Relaxed structures: MoCrAs4

In MoCrAs4, a fraction x of the As atoms was replaced by P. Every composition used one cell of 6 atoms with 4 of these sites, and the atoms and the lattice relaxed.

MoCrAs4 (Cm), relaxed in PBEsol:
{"group": "Cm", "cell": {"a": 8.929, "b": 3.232, "c": 7.502, "beta": 119.58}, "sites": [["As", "2a", 0.0597, 0.5, 0.3121], ["As", "2a", 0.2543, 0.5, 0.0993], ["As", "2a", 0.2952, 0, 0.7231], ["As", "2a", 0.4995, 0.5, 0.655], ["Cr", "2a", 0.3063, 0, 0.401], ["Mo", "2a", 0, 0, 0.0001]]}

MoCrAs4 (Cm), relaxed in r2SCAN+rVV10:
{"group": "Cm", "cell": {"a": 8.945, "b": 3.259, "c": 7.555, "beta": 119.8}, "sites": [["As", "2a", 0.0006, 0, 0.6565], ["As", "2a", 0.0601, 0.5, 0.3094], ["As", "2a", 0.2536, 0.5, 0.101], ["As", "2a", 0.2943, 0, 0.722], ["Cr", "2a", 0.3076, 0, 0.4028], ["Mo", "2a", 0.4989, 0.5, 0.9989]]}

MoCrAs4 (Cm), relaxed in HSE06:
{"group": "Cm", "cell": {"a": 8.925, "b": 3.211, "c": 7.565, "beta": 120.05}, "sites": [["As", "2a", 0.0025, 0, 0.6589], ["As", "2a", 0.0619, 0.5, 0.3097], ["As", "2a", 0.2522, 0.5, 0.1], ["As", "2a", 0.292, 0, 0.7198], ["Cr", "2a", 0.3097, 0, 0.4052], ["Mo", "2a", 0.4968, 0.5, 0.9971]]}

MoCrAs4 (Cm), relaxed in HSEsol:
{"group": "Cm", "cell": {"a": 8.855, "b": 3.185, "c": 7.508, "beta": 119.98}, "sites": [["As", "2a", 0.0022, 0, 0.6582], ["As", "2a", 0.0617, 0.5, 0.3106], ["As", "2a", 0.2529, 0.5, 0.1002], ["As", "2a", 0.292, 0, 0.7195], ["Cr", "2a", 0.3095, 0, 0.4048], ["Mo", "2a", 0.497, 0.5, 0.9973]]}

MoCrAs3P (Cm), relaxed in r2SCAN+rVV10:
{"group": "Cm", "cell": {"a": 8.79, "b": 3.218, "c": 7.487, "beta": 120.12}, "sites": [["As", "2a", 0.0109, 0, 0.6614], ["As", "2a", 0.0579, 0.5, 0.3124], ["As", "2a", 0.25, 0.5, 0.0996], ["Cr", "2a", 0.3077, 0, 0.4074], ["Mo", "2a", 0.49, 0.5, 0.9909], ["P", "2a", 0.2987, 0, 0.7188]]}

MoCrAs3P (Cm), relaxed in HSEsol:
{"group": "Cm", "cell": {"a": 8.699, "b": 3.152, "c": 7.424, "beta": 120.28}, "sites": [["As", "2a", 0.0118, 0, 0.6626], ["As", "2a", 0.0598, 0.5, 0.3143], ["As", "2a", 0.2492, 0.5, 0.0987], ["Cr", "2a", 0.3091, 0, 0.4083], ["Mo", "2a", 0.4886, 0.5, 0.9901], ["P", "2a", 0.2967, 0, 0.7165]]}

MoCrAs2P2 (Cm), relaxed in PBEsol:
{"group": "Cm", "cell": {"a": 8.594, "b": 3.147, "c": 7.387, "beta": 119.62}, "sites": [["As", "2a", 0.0116, 0, 0.6602], ["As", "2a", 0.0528, 0.5, 0.3118], ["Cr", "2a", 0.3056, 0, 0.4013], ["Mo", "2a", 0.4935, 0.5, 0.9949], ["P", "2a", 0.2499, 0.5, 0.1039], ["P", "2a", 0.3018, 0, 0.7185]]}

MoCrAs2P2 (Cm), relaxed in r2SCAN+rVV10:
{"group": "Cm", "cell": {"a": 8.615, "b": 3.176, "c": 7.427, "beta": 119.7}, "sites": [["As", "2a", 0.0117, 0, 0.6608], ["As", "2a", 0.0533, 0.5, 0.3091], ["Cr", "2a", 0.3069, 0, 0.4026], ["Mo", "2a", 0.4934, 0.5, 0.9943], ["P", "2a", 0.2493, 0.5, 0.1053], ["P", "2a", 0.3007, 0, 0.7184]]}

MoCrAs2P2 (Cm), relaxed in HSE06:
{"group": "Cm", "cell": {"a": 8.585, "b": 3.135, "c": 7.412, "beta": 119.88}, "sites": [["As", "2a", 0.0132, 0, 0.6624], ["As", "2a", 0.0548, 0.5, 0.3101], ["Cr", "2a", 0.3085, 0, 0.404], ["Mo", "2a", 0.4918, 0.5, 0.993], ["P", "2a", 0.248, 0.5, 0.1044], ["P", "2a", 0.299, 0, 0.7166]]}

MoCrAs2P2 (Cm), relaxed in HSEsol:
{"group": "Cm", "cell": {"a": 8.527, "b": 3.11, "c": 7.361, "beta": 119.86}, "sites": [["As", "2a", 0.0126, 0, 0.6619], ["As", "2a", 0.0548, 0.5, 0.3108], ["Cr", "2a", 0.3083, 0, 0.4037], ["Mo", "2a", 0.4919, 0.5, 0.9932], ["P", "2a", 0.2488, 0.5, 0.1049], ["P", "2a", 0.2987, 0, 0.7161]]}

MoCrAsP3 (Cm), relaxed in PBEsol:
{"group": "Cm", "cell": {"a": 8.453, "b": 3.102, "c": 7.306, "beta": 119.09}, "sites": [["As", "2a", 0.01, 0, 0.6581], ["Cr", "2a", 0.3019, 0, 0.3983], ["Mo", "2a", 0.4951, 0.5, 0], ["P", "2a", 0.0515, 0.5, 0.3041], ["P", "2a", 0.2556, 0.5, 0.1108], ["P", "2a", 0.301, 0, 0.7192]]}

MoCrAsP3 (Cm), relaxed in r2SCAN+rVV10:
{"group": "Cm", "cell": {"a": 8.475, "b": 3.133, "c": 7.345, "beta": 119.19}, "sites": [["As", "2a", 0.01, 0, 0.659], ["Cr", "2a", 0.3033, 0, 0.3994], ["Mo", "2a", 0.4947, 0.5, 0.9994], ["P", "2a", 0.0526, 0.5, 0.3017], ["P", "2a", 0.2547, 0.5, 0.1121], ["P", "2a", 0.2999, 0, 0.719]]}

MoCrAsP3 (Cm), relaxed in HSE06:
{"group": "Cm", "cell": {"a": 8.448, "b": 3.089, "c": 7.332, "beta": 119.44}, "sites": [["As", "2a", 0.0113, 0, 0.6607], ["Cr", "2a", 0.3047, 0, 0.401], ["Mo", "2a", 0.4931, 0.5, 0.9979], ["P", "2a", 0.0547, 0.5, 0.3031], ["P", "2a", 0.2537, 0.5, 0.111], ["P", "2a", 0.2978, 0, 0.7169]]}

MoCrAsP3 (Cm), relaxed in HSEsol:
{"group": "Cm", "cell": {"a": 8.395, "b": 3.066, "c": 7.288, "beta": 119.43}, "sites": [["As", "2a", 0.0109, 0, 0.6602], ["Cr", "2a", 0.3045, 0, 0.4008], ["Mo", "2a", 0.4932, 0.5, 0.9979], ["P", "2a", 0.0543, 0.5, 0.3038], ["P", "2a", 0.2545, 0.5, 0.1114], ["P", "2a", 0.2977, 0, 0.7164]]}

MoCrP4 (Cm), relaxed in PBEsol:
{"group": "Cm", "cell": {"a": 8.284, "b": 3.057, "c": 7.238, "beta": 119.37}, "sites": [["Cr", "2a", 0.3103, 0, 0.4054], ["Mo", "2a", 0.4959, 0.5, 0.9953], ["P", "2a", 0.0049, 0, 0.66], ["P", "2a", 0.0547, 0.5, 0.3063], ["P", "2a", 0.2601, 0.5, 0.1103], ["P", "2a", 0.2893, 0, 0.7133]]}

MoCrP4 (Cm), relaxed in r2SCAN+rVV10:
{"group": "Cm", "cell": {"a": 8.307, "b": 3.087, "c": 7.276, "beta": 119.43}, "sites": [["Cr", "2a", 0.3112, 0, 0.4064], ["Mo", "2a", 0.4953, 0.5, 0.9949], ["P", "2a", 0.0055, 0, 0.6605], ["P", "2a", 0.0551, 0.5, 0.3034], ["P", "2a", 0.2594, 0.5, 0.1121], ["P", "2a", 0.2888, 0, 0.7134]]}

MoCrP4 (Cm), relaxed in HSE06:
{"group": "Cm", "cell": {"a": 8.279, "b": 3.051, "c": 7.241, "beta": 119.59}, "sites": [["Cr", "2a", 0.3123, 0, 0.4073], ["Mo", "2a", 0.494, 0.5, 0.9942], ["P", "2a", 0.0065, 0, 0.6612], ["P", "2a", 0.0569, 0.5, 0.3048], ["P", "2a", 0.2582, 0.5, 0.1111], ["P", "2a", 0.2873, 0, 0.7119]]}

MoCrP4 (Cm), relaxed in HSEsol:
{"group": "Cm", "cell": {"a": 8.232, "b": 3.029, "c": 7.199, "beta": 119.58}, "sites": [["Cr", "2a", 0.312, 0, 0.4069], ["Mo", "2a", 0.4942, 0.5, 0.9944], ["P", "2a", 0.006, 0, 0.6606], ["P", "2a", 0.0567, 0.5, 0.3056], ["P", "2a", 0.2589, 0.5, 0.1115], ["P", "2a", 0.2875, 0, 0.7116]]}
